Relaxed structures: PbSe

Biaxial strain was applied to PbSe in the (001) plane. Positive strain is tensile. The atoms and the rest of the lattice relaxed, so that the only stress is the imposed one.

PbSe (Fm-3m), -2% biaxial strain in the (001) plane, relaxed in r2SCAN (GPAW):
{"group": "I4/mmm", "cell": {"a": 4.276, "c": 6.196}, "sites": [["Pb", "2a", 0, 0, 0], ["Se", "2b", 0, 0, 0.5]]}

PbSe (Fm-3m), -1% biaxial strain in the (001) plane, relaxed in r2SCAN (GPAW):
{"group": "I4/mmm", "cell": {"a": 4.319, "c": 6.183}, "sites": [["Pb", "2a", 0, 0, 0], ["Se", "2b", 0, 0, 0.5]]}

PbSe (Fm-3m), +1% biaxial strain in the (001) plane, relaxed in r2SCAN (GPAW):
{"group": "I4/mmm", "cell": {"a": 4.407, "c": 6.157}, "sites": [["Pb", "2a", 0, 0, 0], ["Se", "2b", 0, 0, 0.5]]}

PbSe (Fm-3m), +2% biaxial strain in the (001) plane, relaxed in r2SCAN (GPAW):
{"group": "I4/mmm", "cell": {"a": 4.45, "c": 6.145}, "sites": [["Pb", "2a", 0, 0, 0], ["Se", "2b", 0, 0, 0.5]]}

PbSe (Fm-3m), +2% biaxial strain in the (001) plane, other dimensions held, relaxed in r2SCAN (GPAW):
{"group": "I4/mmm", "cell": {"a": 4.45, "c": 6.17}, "sites": [["Pb", "2a", 0, 0, 0], ["Se", "2b", 0, 0, 0.5]]}
